Relaxed structures: GeO2

In GeO2, one Ge atom in 8 was replaced by Li or Pt. All runs used one cell of 24 atoms, in which the atoms and the lattice relaxed.

GeO2 (P42/mnm), relaxed in GAM (VASP):
{"group": "P4_2/mnm", "cell": {"a": 4.509, "c": 2.902}, "sites": [["Ge", "2a", 0, 0, 0], ["O", "4f", 0.1915, 0.8085, 0.5]]}

Li substituting for Ge in GeO2 (P42/mnm), 1 in 8, spin-polarized, relaxed in GAM (VASP):
{"group": "Immm", "cell": {"a": 6.362, "b": 6.441, "c": 11.697}, "sites": [["Ge", "2c", 0, 0, 0.5], ["Ge", "4i", 0, 0, 0.2473], ["Ge", "4j", 0, 0.5, 0.122], ["Ge", "4j", 0, 0.5, 0.3739], ["Li", "2a", 0, 0, 0], ["O", "4g", 0, 0.3115, 0], ["O", "4h", 0, 0.3095, 0.5], ["O", "8l", 0, 0.306, 0.2463], ["O", "8m", 0.1907, 0, 0.3761], ["O", "8m", 0.2028, 0, 0.1332]]}

Li substituting for Ge in GeO2 (P42/mnm), 1 in 8, spin-polarized, relaxed in r2SCAN+D3(BJ) (our DFT code):
{"group": "Immm", "cell": {"a": 6.234, "b": 6.273, "c": 11.495}, "sites": [["Ge", "2c", 0, 0, 0.5], ["Ge", "4i", 0, 0, 0.248], ["Ge", "4j", 0, 0.5, 0.1224], ["Ge", "4j", 0, 0.5, 0.3741], ["Li", "2a", 0, 0, 0], ["O", "4g", 0, 0.308, 0], ["O", "4h", 0, 0.3068, 0.5], ["O", "8l", 0, 0.3039, 0.2469], ["O", "8m", 0.1932, 0, 0.3758], ["O", "8m", 0.2029, 0, 0.1318]]}

Li substituting for Ge in GeO2 (P42/mnm), 1 in 8, spin-polarized, relaxed in HSE06 (our DFT code):
{"group": "Immm", "cell": {"a": 6.266, "b": 6.327, "c": 11.462}, "sites": [["Ge", "2c", 0, 0, 0.5], ["Ge", "4i", 0, 0, 0.2535], ["Ge", "4j", 0, 0.5, 0.127], ["Ge", "4j", 0, 0.5, 0.3817], ["Li", "2a", 0, 0, 0], ["O", "4e", 0.194, 0.5, 0.5], ["O", "4f", 0.1904, 0.5, 0], ["O", "8l", 0, 0.1911, 0.3763], ["O", "8l", 0, 0.2008, 0.1332], ["O", "8m", 0.195, 0.5, 0.2532]]}

Li substituting for Ge in GeO2 (P42/mnm), 1 in 8, spin-polarized, relaxed in HISS (our DFT code):
{"group": "Immm", "cell": {"a": 6.209, "b": 6.307, "c": 11.39}, "sites": [["Ge", "2c", 0, 0, 0.5], ["Ge", "4i", 0, 0, 0.2543], ["Ge", "4j", 0, 0.5, 0.127], ["Ge", "4j", 0, 0.5, 0.3819], ["Li", "2a", 0, 0, 0], ["O", "4e", 0.194, 0.5, 0.5], ["O", "4f", 0.1904, 0.5, 0], ["O", "8l", 0, 0.1912, 0.3764], ["O", "8l", 0, 0.2007, 0.1336], ["O", "8m", 0.1952, 0.5, 0.2528]]}

Pt substituting for Ge in GeO2 (P42/mnm), 1 in 8, relaxed in GAM (VASP):
{"group": "Immm", "cell": {"a": 6.388, "b": 6.398, "c": 11.772}, "sites": [["Ge", "2c", 0, 0, 0.5], ["Ge", "4i", 0, 0, 0.2531], ["Ge", "4j", 0, 0.5, 0.1269], ["Ge", "4j", 0, 0.5, 0.3746], ["O", "4g", 0, 0.3145, 0], ["O", "4h", 0, 0.3098, 0.5], ["O", "8l", 0, 0.3087, 0.2499], ["O", "8m", 0.1911, 0, 0.3762], ["O", "8m", 0.1955, 0, 0.1325], ["Pt", "2a", 0, 0, 0]]}

Pt substituting for Ge in GeO2 (P42/mnm), 1 in 8, relaxed in r2SCAN+D3(BJ) (our DFT code):
{"group": "Immm", "cell": {"a": 6.24, "b": 6.259, "c": 11.616}, "sites": [["Ge", "2c", 0, 0, 0.5], ["Ge", "4i", 0, 0, 0.2536], ["Ge", "4j", 0, 0.5, 0.1267], ["Ge", "4j", 0, 0.5, 0.3744], ["O", "4g", 0, 0.3143, 0], ["O", "4h", 0, 0.3076, 0.5], ["O", "8l", 0, 0.3062, 0.2498], ["O", "8m", 0.1935, 0, 0.3762], ["O", "8m", 0.1979, 0, 0.1329], ["Pt", "2a", 0, 0, 0]]}

Pt substituting for Ge in GeO2 (P42/mnm), 1 in 8, relaxed in HISS (our DFT code):
{"group": "Immm", "cell": {"a": 6.206, "b": 6.224, "c": 11.523}, "sites": [["Ge", "2c", 0, 0, 0.5], ["Ge", "4i", 0, 0, 0.2534], ["Ge", "4j", 0, 0.5, 0.1265], ["Ge", "4j", 0, 0.5, 0.3743], ["O", "4g", 0, 0.3137, 0], ["O", "4h", 0, 0.3078, 0.5], ["O", "8l", 0, 0.3064, 0.2497], ["O", "8m", 0.1933, 0, 0.3762], ["O", "8m", 0.1975, 0, 0.1323], ["Pt", "2a", 0, 0, 0]]}
